Relaxed structures: PtSiS

One point defect at a time was put into PtSiS: Si vacancy; Pt vacancy. The perfect cell has 24 atoms. Its lattice was held, and the atoms relaxed.

A neutral Si vacancy in PtSiS (P213), 24-atom cell, relaxed in PBE (GPAW):
{"group": "R3", "cell": {"a": 8.26, "c": 20.232}, "sites": [["Pt", "3a", 0, 0, 0.0039], ["Pt", "3a", 0, 0, 0.5025], ["Pt", "9b", 0.0022, 0.4926, 0.4993], ["Pt", "9b", 0.1585, 0.3408, 0.3324], ["S", "3a", 0, 0, 0.2042], ["S", "3a", 0, 0, 0.6882], ["S", "9b", 0.0857, 0.6783, 0.6021], ["S", "9b", 0.0951, 0.6846, 0.0996], ["Si", "3a", 0, 0, 0.8047], ["Si", "9b", 0.018, 0.2561, 0.0662], ["Si", "9b", 0.0266, 0.2604, 0.5646]]}

A neutral Pt vacancy in PtSiS (P213), 24-atom cell, relaxed in PBE (GPAW):
{"group": "R3", "cell": {"a": 8.26, "c": 20.232}, "sites": [["Pt", "3a", 0, 0, 0.5038], ["Pt", "9b", 0.0043, 0.491, 0.9965], ["Pt", "9b", 0.0053, 0.4946, 0.499], ["S", "3a", 0, 0, 0.1928], ["S", "3a", 0, 0, 0.6934], ["S", "9b", 0.0889, 0.6772, 0.6038], ["S", "9b", 0.0896, 0.6823, 0.1011], ["Si", "3a", 0, 0, 0.3023], ["Si", "3a", 0, 0, 0.8049], ["Si", "9b", 0.0237, 0.2694, 0.067], ["Si", "9b", 0.0332, 0.2657, 0.5654]]}
